Relaxed structures: PdTe

One point defect at a time was put into PdTe: Pd vacancy; Te vacancy; Pd interstitial. The perfect cell has 30 atoms. Its lattice was held, and the atoms relaxed.

PdTe (R3m), relaxed in r2SCAN:
{"group": "R3m", "cell": {"a": 11.194, "c": 3.77}, "sites": [["Pd", "9b", 0.0848, 0.1696, 0.0017], ["Te", "9b", 0.2202, 0.4403, 0.1558]]}

PdTe (R3m), relaxed in PBEsol:
{"group": "R3m", "cell": {"a": 11.05, "c": 3.738}, "sites": [["Pd", "9b", 0.0852, 0.1703, 0.0005], ["Te", "9b", 0.2198, 0.4395, 0.157]]}

A neutral Pd vacancy in PdTe (R3m), 30-atom cell, relaxed in r2SCAN:
29
Lattice="0 -6.4627 -6.2834 -5.5968 3.2313 -6.2834 5.5968 3.2313 -6.2834" pbc="T T T"
Pd 0.02 -1.645 -15.164
Pd 1.434 0.805 -15.164
Pd -1.417 0.818 -15.069
Te -1.884 -1.122 -13.162
Te 1.897 -1.095 -13.206
Te 0.03 2.193 -13.162
Pd 4.166 -2.405 -12.602
Pd -4.183 -2.395 -12.519
Pd -0.018 4.82 -12.519
Pd 0.022 -1.649 -11.341
Pd -1.427 0.824 -11.334
Pd 1.439 0.805 -11.341
Te -1.888 -1.087 -9.394
Te 1.898 -1.096 -9.363
Te -0.003 2.178 -9.394
Te 0.065 -4.256 -8.07
Te 3.718 2.071 -8.07
Te -3.725 2.151 -8.121
Pd -0.001 -1.647 -7.538
Pd -1.418 0.819 -7.525
Pd 1.426 0.824 -7.538
Te -1.87 -1.111 -5.618
Te 1.87 -1.08 -5.57
Te 0.027 2.175 -5.618
Te -0.065 -4.251 -4.358
Te -3.629 2.095 -4.433
Te 3.649 2.181 -4.358
Pd -0.045 -1.573 -3.741
Pd 1.34 0.826 -3.741

A neutral Pd vacancy in PdTe (R3m), 30-atom cell, relaxed in PBEsol:
29
Lattice="0 -6.3795 -6.2292 -5.5248 3.1897 -6.2292 5.5248 3.1897 -6.2292" pbc="T T T"
Pd 0.027 -1.634 -15.052
Pd 1.428 0.794 -15.052
Pd -1.402 0.809 -14.932
Te -1.857 -1.124 -13.065
Te 1.873 -1.081 -13.102
Te 0.045 2.171 -13.065
Pd 4.104 -2.37 -12.498
Pd -4.118 -2.366 -12.399
Pd -0.01 4.749 -12.399
Pd -1.413 0.816 -11.251
Pd 0.022 -1.636 -11.236
Pd 1.428 0.799 -11.236
Te -1.866 -1.073 -9.32
Te 1.876 -1.083 -9.284
Te -0.004 2.153 -9.32
Te 0.064 -4.191 -8.001
Te 3.662 2.04 -8.001
Te -3.673 2.12 -8.05
Pd -0.008 -1.624 -7.456
Pd -1.415 0.817 -7.459
Pd 1.402 0.819 -7.456
Te -1.867 -1.065 -5.548
Te 1.854 -1.07 -5.523
Te -0.011 2.149 -5.548
Te -3.531 2.039 -4.402
Te -0.076 -4.185 -4.329
Te 3.587 2.158 -4.329
Pd -0.043 -1.564 -3.703
Pd 1.333 0.819 -3.703

A neutral Te vacancy in PdTe (R3m), 30-atom cell, relaxed in r2SCAN:
29
Lattice="0 -6.4627 -6.2834 -5.5968 3.2313 -6.2834 5.5968 3.2313 -6.2834" pbc="T T T"
Pd -0.007 -1.654 -15.103
Pd -1.402 0.81 -15.118
Pd 1.429 0.833 -15.103
Te 1.906 -1.101 -13.277
Te -1.949 -1.022 -13.108
Te -0.089 2.199 -13.108
Pd 4.17 -2.408 -12.562
Pd -4.217 -2.336 -12.609
Pd -0.085 4.82 -12.609
Pd 0.013 -1.644 -11.389
Pd 1.431 0.811 -11.389
Pd -1.428 0.824 -11.232
Te -1.889 -1.192 -9.397
Te 1.89 -1.091 -9.426
Te 0.088 2.232 -9.397
Te -0.051 -4.242 -8.159
Te 3.648 2.165 -8.159
Te -3.707 2.14 -8.018
Pd -1.433 0.827 -7.595
Pd 0.009 -1.618 -7.533
Pd 1.406 0.802 -7.533
Te -1.903 -1.043 -5.592
Te -0.048 2.169 -5.592
Te 1.897 -1.095 -5.55
Te 0.073 -4.319 -4.353
Te 3.777 2.097 -4.353
Pd 0.029 -1.696 -3.724
Pd -1.35 0.779 -3.739
Pd 1.484 0.823 -3.724

A neutral Te vacancy in PdTe (R3m), 30-atom cell, relaxed in PBEsol:
29
Lattice="0 -6.3795 -6.2292 -5.5248 3.1897 -6.2292 5.5248 3.1897 -6.2292" pbc="T T T"
Pd 0.001 -1.631 -14.984
Pd -1.395 0.806 -14.978
Pd 1.413 0.815 -14.984
Te 1.889 -1.09 -13.172
Te -1.925 -1.02 -13.006
Te -0.079 2.177 -13.006
Pd -4.161 -2.312 -12.482
Pd -0.078 4.759 -12.482
Pd 4.103 -2.369 -12.447
Pd 0.021 -1.636 -11.294
Pd 1.427 0.799 -11.294
Pd -1.405 0.811 -11.127
Te -1.86 -1.192 -9.325
Te 1.871 -1.08 -9.345
Te 0.102 2.206 -9.325
Te -0.051 -4.179 -8.085
Te 3.594 2.134 -8.085
Te -3.657 2.111 -7.954
Pd 0.01 -1.604 -7.454
Pd -1.417 0.818 -7.547
Pd 1.395 0.793 -7.454
Te 1.884 -1.088 -5.502
Te -1.88 -1.026 -5.548
Te -0.051 2.141 -5.548
Te 0.058 -4.247 -4.318
Te 3.707 2.073 -4.318
Pd 0.024 -1.672 -3.684
Pd -1.357 0.783 -3.701
Pd 1.46 0.815 -3.684

A neutral Pd interstitial in PdTe (R3m), 30-atom cell, relaxed in r2SCAN:
31
Lattice="0 -6.4627 -6.2834 -5.5968 3.2313 -6.2834 5.5968 3.2313 -6.2834" pbc="T T T"
Pd 1.315 0.88 -15.223
Pd -0.051 -1.658 -15.107
Pd -1.464 0.814 -15.077
Te 1.827 -1.166 -13.17
Te 0.005 2.201 -13.198
Te -1.864 -1.165 -13.134
Pd 4.175 -2.382 -12.709
Pd -0.028 4.811 -12.635
Pd -4.166 -2.454 -12.408
Pd -1.44 0.837 -11.392
Pd 1.386 0.807 -11.361
Pd -0.038 -1.663 -11.221
Te 5.427 -1.015 -10.687
Te -2.003 -0.991 -9.381
Te 1.908 -1.038 -9.408
Te -0.053 2.18 -9.408
Pd -1.86 -3.51 -8.501
Te 3.685 2.133 -8.191
Te 0.53 -4.209 -8.088
Te -3.69 2.173 -8.123
Pd 0.022 -1.594 -7.554
Pd 1.417 0.854 -7.559
Pd -1.443 0.83 -7.516
Te -1.913 -1.142 -5.66
Te 1.898 -1.097 -5.636
Te -0.01 2.186 -5.605
Te 3.708 2.164 -4.437
Te -3.734 2.037 -4.335
Pd -0.001 -1.654 -3.794
Pd -1.457 0.739 -3.846
Pd 1.453 0.798 -3.836

A neutral Pd interstitial in PdTe (R3m), 30-atom cell, relaxed in PBEsol:
31
Lattice="0 -6.3795 -6.2292 -5.5248 3.1897 -6.2292 5.5248 3.1897 -6.2292" pbc="T T T"
Pd 1.29 0.868 -15.138
Pd -0.059 -1.652 -14.974
Pd -1.459 0.792 -14.916
Te 1.795 -1.147 -13.068
Te 0.031 2.175 -13.101
Te -1.842 -1.186 -13.01
Pd 4.119 -2.338 -12.629
Pd -0.026 4.743 -12.528
Pd -4.113 -2.417 -12.249
Pd -1.423 0.827 -11.313
Pd 1.375 0.8 -11.256
Pd -0.042 -1.651 -11.083
Te 5.301 -0.99 -10.602
Te 1.841 5.155 -10.527
Te 1.902 -1.021 -9.326
Te -2.012 -0.942 -9.307
Te -0.065 2.152 -9.334
Pd -1.826 -3.452 -8.448
Te 3.634 2.093 -8.127
Te 0.556 -4.146 -8.007
Te -3.629 2.164 -8.047
Pd 0.02 -1.573 -7.501
Pd 1.402 0.851 -7.486
Pd -1.432 0.83 -7.429
Te -1.888 -1.141 -5.618
Te 1.877 -1.091 -5.597
Te -0.001 2.173 -5.552
Te 3.652 2.148 -4.413
Pd 0.014 -1.642 -3.75
Pd -1.422 0.727 -3.806
Pd 1.449 0.79 -3.803
